Relaxed structures: Mg2RuGa3

In Mg2RuGa3, one Ga atom in 12 was replaced by Al or Zn. All runs used one cell of 24 atoms, in which the atoms and the lattice relaxed.

Mg2RuGa3 (R-3m), relaxed in r2SCAN:
{"group": "R-3m", "cell": {"a": 5.235, "c": 12.428}, "sites": [["Ga", "9d", 0, 0.5, 0.5], ["Mg", "6c", 0, 0, 0.3693], ["Ru", "3a", 0, 0, 0]]}

Mg2RuGa3 (R-3m), relaxed in r2SCAN+D3(BJ):
{"group": "R-3m", "cell": {"a": 5.198, "c": 12.381}, "sites": [["Ga", "9d", 0, 0.5, 0.5], ["Mg", "6c", 0, 0, 0.3695], ["Ru", "3a", 0, 0, 0]]}

Mg2RuGa3 (R-3m), relaxed in HSE06:
{"group": "R-3m", "cell": {"a": 5.259, "c": 12.401}, "sites": [["Ga", "9d", 0, 0.5, 0.5], ["Mg", "6c", 0, 0, 0.3693], ["Ru", "3a", 0, 0, 0]]}

Al substituting for Ga in Mg2RuGa3 (R-3m), 1 in 12, relaxed in r2SCAN:
{"group": "C2/m", "cell": {"a": 10.251, "b": 10.472, "c": 7.332, "beta": 91.66}, "sites": [["Al", "2b", 0, 0.5, 0], ["Ga", "2a", 0, 0, 0], ["Ga", "4f", 0.25, 0.25, 0.5], ["Ga", "8j", 0.1242, 0.3748, 0.7504], ["Ga", "8j", 0.1249, 0.1247, 0.7501], ["Mg", "4i", 0.1194, 0, 0.3693], ["Mg", "4i", 0.1198, 0.5, 0.37], ["Mg", "8j", 0.1306, 0.2502, 0.1309], ["Ru", "4h", 0, 0.2492, 0.5], ["Ru", "4i", 0.2485, 0.5, 0.001]]}

Al substituting for Ga in Mg2RuGa3 (R-3m), 1 in 12, relaxed in PBEsol:
{"group": "C2/m", "cell": {"a": 10.22, "b": 10.462, "c": 7.318, "beta": 91.85}, "sites": [["Al", "2b", 0, 0.5, 0], ["Ga", "2a", 0, 0, 0], ["Ga", "4f", 0.25, 0.25, 0.5], ["Ga", "8j", 0.1244, 0.3749, 0.7502], ["Ga", "8j", 0.1249, 0.1248, 0.7502], ["Mg", "4i", 0.1197, 0, 0.3698], ["Mg", "4i", 0.1202, 0.5, 0.3706], ["Mg", "8j", 0.1304, 0.2499, 0.1306], ["Ru", "4h", 0, 0.2492, 0.5], ["Ru", "4i", 0.2487, 0.5, 0.0009]]}

Al substituting for Ga in Mg2RuGa3 (R-3m), 1 in 12, relaxed in r2SCAN+D3(BJ):
{"group": "C2/m", "cell": {"a": 10.201, "b": 10.4, "c": 7.288, "beta": 91.49}, "sites": [["Al", "2b", 0, 0.5, 0], ["Ga", "2a", 0, 0, 0], ["Ga", "4f", 0.25, 0.25, 0.5], ["Ga", "8j", 0.1243, 0.3748, 0.7503], ["Ga", "8j", 0.125, 0.1247, 0.7501], ["Mg", "4i", 0.1196, 0, 0.3695], ["Mg", "4i", 0.1199, 0.5, 0.3702], ["Mg", "8j", 0.1304, 0.25, 0.1307], ["Ru", "4h", 0, 0.2493, 0.5], ["Ru", "4i", 0.2485, 0.5, 0.0008]]}

Al substituting for Ga in Mg2RuGa3 (R-3m), 1 in 12, relaxed in HSE06:
{"group": "C2/m", "cell": {"a": 10.251, "b": 10.517, "c": 7.35, "beta": 92.01}, "sites": [["Al", "2b", 0, 0.5, 0], ["Ga", "2a", 0, 0, 0], ["Ga", "4f", 0.25, 0.25, 0.5], ["Ga", "8j", 0.1246, 0.1249, 0.7507], ["Ga", "8j", 0.1246, 0.375, 0.7498], ["Mg", "4i", 0.1193, 0, 0.3696], ["Mg", "4i", 0.1197, 0.5, 0.3699], ["Mg", "8j", 0.1308, 0.2502, 0.131], ["Ru", "4h", 0, 0.2491, 0.5], ["Ru", "4i", 0.2474, 0.5, 0.0018]]}

Zn substituting for Ga in Mg2RuGa3 (R-3m), 1 in 12, relaxed in r2SCAN:
{"group": "C2/m", "cell": {"a": 10.289, "b": 10.457, "c": 7.288, "beta": 91.61}, "sites": [["Ga", "2a", 0, 0, 0], ["Ga", "4f", 0.25, 0.25, 0.5], ["Ga", "8j", 0.1228, 0.3752, 0.7559], ["Ga", "8j", 0.1256, 0.125, 0.7482], ["Mg", "4i", 0.1195, 0.5, 0.369], ["Mg", "4i", 0.12, 0, 0.3684], ["Mg", "8j", 0.1309, 0.2515, 0.1302], ["Ru", "4h", 0, 0.2514, 0.5], ["Ru", "4i", 0.2447, 0, 0.0034], ["Zn", "2b", 0, 0.5, 0]]}

Zn substituting for Ga in Mg2RuGa3 (R-3m), 1 in 12, relaxed in PBEsol:
{"group": "C2/m", "cell": {"a": 10.254, "b": 10.443, "c": 7.273, "beta": 91.79}, "sites": [["Ga", "2a", 0, 0, 0], ["Ga", "4f", 0.25, 0.25, 0.5], ["Ga", "8j", 0.1227, 0.3752, 0.7559], ["Ga", "8j", 0.1256, 0.1249, 0.7482], ["Mg", "4i", 0.1198, 0.5, 0.3691], ["Mg", "4i", 0.1205, 0, 0.3686], ["Mg", "8j", 0.1305, 0.2515, 0.1298], ["Ru", "4h", 0, 0.2514, 0.5], ["Ru", "4i", 0.245, 0, 0.0032], ["Zn", "2b", 0, 0.5, 0]]}

Zn substituting for Ga in Mg2RuGa3 (R-3m), 1 in 12, relaxed in r2SCAN+D3(BJ):
{"group": "C2/m", "cell": {"a": 10.237, "b": 10.38, "c": 7.246, "beta": 91.41}, "sites": [["Ga", "2a", 0, 0, 0], ["Ga", "4f", 0.25, 0.25, 0.5], ["Ga", "8j", 0.1229, 0.3752, 0.7557], ["Ga", "8j", 0.1256, 0.125, 0.7483], ["Mg", "4i", 0.1196, 0.5, 0.369], ["Mg", "4i", 0.12, 0, 0.3687], ["Mg", "8j", 0.1308, 0.2516, 0.1301], ["Ru", "4h", 0, 0.2514, 0.5], ["Ru", "4i", 0.2449, 0, 0.0033], ["Zn", "2b", 0, 0.5, 0]]}

Zn substituting for Ga in Mg2RuGa3 (R-3m), 1 in 12, relaxed in HSE06:
{"group": "C2/m", "cell": {"a": 10.299, "b": 10.496, "c": 7.311, "beta": 91.99}, "sites": [["Ga", "2a", 0, 0, 0], ["Ga", "4f", 0.25, 0.25, 0.5], ["Ga", "8j", 0.1231, 0.3751, 0.756], ["Ga", "8j", 0.1259, 0.1249, 0.7477], ["Mg", "4i", 0.1192, 0.5, 0.3696], ["Mg", "4i", 0.1198, 0, 0.3682], ["Mg", "8j", 0.1312, 0.2512, 0.1304], ["Ru", "4h", 0, 0.2516, 0.5], ["Ru", "4i", 0.2436, 0, 0.0043], ["Zn", "2b", 0, 0.5, 0]]}
